Crystal record: Sc5Rh4Pd (P4/mmm)

Sc5Rh4Pd was modelled from Sc5Co4Pd (P4/mmm) by replacing Co by Rh.

Method
Structure relaxed by r2SCAN in the program VASP. Relaxed separately: PBEsol (Quantum ESPRESSO) and the machine-learned potential MACE-MPA-0.

Computing times, on virtual CPUs of a shared Intel Xeon server
Method | k-points | One run
r2SCAN (VASP) | 11×11×2 | not given
PBEsol (Quantum ESPRESSO) | 11×11×2 | 2.9 min on 8 CPUs
MACE-MPA-0 | n/a | under 1 s on 1 CPU
PBEsol+DMFT (w2dynamics) | 12×12×2 | not given
One run is the wall time to compute the 10-atom cell from scratch, at fixed geometry with those k-points, plus any analysis of its bands, orbitals and charges, which differs between methods. DMFT's k-points and times are for primitive cells, which can have fewer atoms, and one run covers its bands and all the iterations of its loop.

The density of states is a broadened average over interpolated bands, and can be 20% or more from the value at the Fermi level itself.

Structure
data_Sc5Rh4Pd
_symmetry_space_group_name_H-M 'P4/mmm'
_symmetry_Int_Tables_number 123
_cell_length_a 3.2
_cell_length_b 3.2
_cell_length_c 16.508
_cell_angle_alpha 90
_cell_angle_beta 90
_cell_angle_gamma 90
loop_
_atom_site_label
_atom_site_fract_x
_atom_site_fract_y
_atom_site_fract_z
Sc1 0 0 0
Sc2 0 0 0.1974
Sc3 0 0 0.3953
Rh1 0.5 0.5 0.099
Rh2 0.5 0.5 0.2978
Pd1 0.5 0.5 0.5

Properties
Property | Method and value
Formation energy (eV/atom) | r2SCAN gives −1.052, PBEsol gives −0.986, MACE-MPA-0 gives −1.001
Volume per atom (Å³) | r2SCAN gives 16.90, PBEsol gives 16.41, MACE-MPA-0 gives 17.05
Bulk modulus (GPa) | MACE-MPA-0 gives 127
Density of states at E_F (states/eV per atom) | r2SCAN gives 0.43, PBEsol gives 0.45

It has no band gap in r2SCAN, and the states at the Fermi level are mainly Rh d and Sc d. Dynamical mean-field theory (PBEsol+DMFT in w2dynamics; U = 5.1 eV and J = 0.7 eV on Pd d; U = 4.5 eV and J = 0.67 eV on Rh d) describes the paramagnet at 600 K. Such results depend on U and J. The paramagnet is a Fermi liquid. It has a mass enhancement of 1.0 and no large unscreened d moment.

Stability
At 0 K, MACE-MPA-0 finds no imaginary vibration in a supercell of 40 atoms.